Relaxed structures: Y3NiSn5

One point defect at a time was put into Y3NiSn5: Sn vacancy (9-fold site); Sn vacancy (10-fold site). The perfect cell has 27 atoms. Its lattice was held, and the atoms relaxed.

Y3NiSn5 (P31m), relaxed in r2SCAN:
{"group": "P31m", "cell": {"a": 7.746, "c": 4.229}, "sites": [["Ni", "1a", 0, 0, 0.9997], ["Sn", "2b", "1/3", "2/3", 0.5003], ["Sn", "3c", 0, 0.7679, 0.4997], ["Y", "3c", 0, 0.3742, 0.0002]]}

Y3NiSn5 (P31m), relaxed in PBEsol:
{"group": "P31m", "cell": {"a": 7.668, "c": 4.176}, "sites": [["Ni", "1a", 0, 0, 0.0002], ["Sn", "2b", "1/3", "2/3", 0.4997], ["Sn", "3c", 0, 0.2339, 0.5002], ["Y", "3c", 0, 0.6254, 0.9999]]}

Y3NiSn5 (P31m), relaxed in r2SCAN+rVV10:
{"group": "P31m", "cell": {"a": 7.708, "c": 4.21}, "sites": [["Ni", "1a", 0, 0, 0.0004], ["Sn", "2b", "1/3", "2/3", 0.4996], ["Sn", "3c", 0, 0.2324, 0.5003], ["Y", "3c", 0, 0.6247, 0.9998]]}

A neutral Sn vacancy (9-fold site) in Y3NiSn5 (P31m), 27-atom cell, relaxed in r2SCAN:
{"group": "R3", "cell": {"a": 13.417, "c": 12.688}, "sites": [["Ni", "9b", 0.0019, 0.3487, 0.6677], ["Sn", "3a", 0, 0, 0.488], ["Sn", "3a", 0, 0, 0.8382], ["Sn", "9b", 0.0157, 0.6714, 0.4989], ["Sn", "9b", 0.1364, 0.408, 0.4997], ["Sn", "9b", 0.1583, 0.4071, 0.168], ["Sn", "9b", 0.1753, 0.4323, 0.835], ["Y", "9b", 0.0763, 0.8701, 0.0069], ["Y", "9b", 0.0846, 0.8713, 0.3309], ["Y", "9b", 0.0887, 0.8823, 0.662]]}

A neutral Sn vacancy (9-fold site) in Y3NiSn5 (P31m), 27-atom cell, relaxed in PBEsol:
{"group": "R3", "cell": {"a": 13.282, "c": 12.528}, "sites": [["Ni", "9b", 0.0014, 0.3457, 0.0007], ["Sn", "3a", 0, 0, 0.1711], ["Sn", "3a", 0, 0, 0.8232], ["Sn", "9b", 0.0134, 0.6712, 0.8325], ["Sn", "9b", 0.1403, 0.4093, 0.8327], ["Sn", "9b", 0.1578, 0.4078, 0.5013], ["Sn", "9b", 0.175, 0.4315, 0.1681], ["Y", "9b", 0.0766, 0.8709, 0.3399], ["Y", "9b", 0.0831, 0.8716, 0.6637], ["Y", "9b", 0.0868, 0.8804, 0.9962]]}

A neutral Sn vacancy (9-fold site) in Y3NiSn5 (P31m), 27-atom cell, relaxed in r2SCAN+rVV10:
{"group": "R3", "cell": {"a": 13.351, "c": 12.631}, "sites": [["Ni", "9b", 0.0018, 0.3488, 0.0011], ["Sn", "3a", 0, 0, 0.1712], ["Sn", "3a", 0, 0, 0.8215], ["Sn", "9b", 0.0157, 0.6716, 0.8322], ["Sn", "9b", 0.137, 0.4081, 0.8328], ["Sn", "9b", 0.1586, 0.4074, 0.5015], ["Sn", "9b", 0.1754, 0.4324, 0.1684], ["Y", "9b", 0.0753, 0.87, 0.3404], ["Y", "9b", 0.0836, 0.8711, 0.6638], ["Y", "9b", 0.0879, 0.8819, 0.9954]]}

A neutral Sn vacancy (10-fold site) in Y3NiSn5 (P31m), 27-atom cell, relaxed in r2SCAN (doubtful: the cells may differ in a second way, such as a distortion that only some of them made, so their differences needn't come from the stated change):
26
Lattice="7.7465 0 4.2292 -3.8732 6.7086 4.2292 -3.8732 -6.7086 4.2292" pbc="T T T"
Sn -0.988 -1.164 2.133
Sn 1.502 0.273 2.133
Y -2.422 -4.163 4.196
Y 1.433 -2.483 4.15
Y 4.817 0.016 4.196
Y -2.994 -0.016 4.333
Y 1.511 2.585 4.333
Y -2.417 4.186 4.28
Ni 0.064 -0.111 4.353
Sn -0.945 1.638 6.243
Sn 0.018 -4.473 6.305
Sn 3.865 -2.252 6.305
Sn -4.042 2.423 6.289
Sn -0.077 4.712 6.289
Sn -3.905 -2.451 6.394
Sn -0.931 -1.571 6.381
Sn -5.803 -0.082 6.356
Sn 1.826 0.021 6.381
Sn 4.075 2.156 6.394
Sn 2.972 4.984 6.356
Y -2.835 0.117 8.377
Y 1.316 2.513 8.377
Y 1.55 -2.684 8.459
Ni 0.205 -0.355 8.538
Sn -0.84 1.455 10.584
Ni 0.078 -0.134 12.575

A neutral Sn vacancy (10-fold site) in Y3NiSn5 (P31m), 27-atom cell, relaxed in PBEsol:
26
Lattice="7.6681 0 4.1762 -3.8341 6.6408 4.1762 -3.8341 -6.6408 4.1762" pbc="T T T"
Sn -0.984 -1.176 2.107
Sn 1.51 0.264 2.107
Y -2.393 -4.128 4.129
Y 1.406 -2.435 4.135
Y 4.771 0.008 4.129
Y -2.403 4.161 4.244
Ni 0.037 -0.065 4.304
Y -2.973 -0.045 4.283
Y 1.525 2.553 4.283
Sn 0.026 -4.443 6.223
Sn 3.835 -2.243 6.223
Sn -0.904 1.565 6.232
Sn -3.921 -2.511 6.298
Sn -0.965 -1.586 6.292
Sn 1.856 0.043 6.292
Sn 4.135 2.14 6.298
Sn -3.912 2.348 6.252
Sn -0.077 4.562 6.252
Y 1.482 -2.568 8.308
Y -2.89 0.025 8.296
Y 1.423 2.516 8.296
Ni 0.067 -0.116 8.374
Sn -0.891 -1.698 10.426
Sn 1.916 -0.078 10.426
Sn -0.845 1.463 10.429
Ni 0.066 -0.114 12.409

A neutral Sn vacancy (10-fold site) in Y3NiSn5 (P31m), 27-atom cell, relaxed in r2SCAN+rVV10 (doubtful: the cells may differ in a second way, such as a distortion that only some of them made, so their differences needn't come from the stated change):
26
Lattice="7.7083 0 4.2103 -3.8542 6.6756 4.2103 -3.8542 -6.6756 4.2103" pbc="T T T"
Sn -0.985 -1.161 2.124
Sn 1.498 0.273 2.124
Y 1.428 -2.474 4.134
Y -2.411 -4.137 4.176
Y 4.788 0.02 4.176
Ni 0.059 -0.103 4.335
Y -2.987 -0.023 4.317
Y 1.513 2.575 4.317
Y -2.405 4.165 4.263
Sn -0.943 1.633 6.217
Sn 0.017 -4.451 6.274
Sn 3.846 -2.24 6.274
Sn -5.772 -0.08 6.328
Sn -4.017 2.406 6.262
Sn -0.075 4.681 6.262
Sn 2.956 4.959 6.328
Sn -3.894 -2.455 6.368
Sn -0.931 -1.566 6.353
Sn 1.822 0.024 6.353
Sn 4.073 2.145 6.368
Y -2.833 0.111 8.338
Y 1.321 2.509 8.338
Y 1.544 -2.674 8.418
Ni 0.2 -0.346 8.499
Sn -0.838 1.451 10.528
Ni 0.074 -0.128 12.518
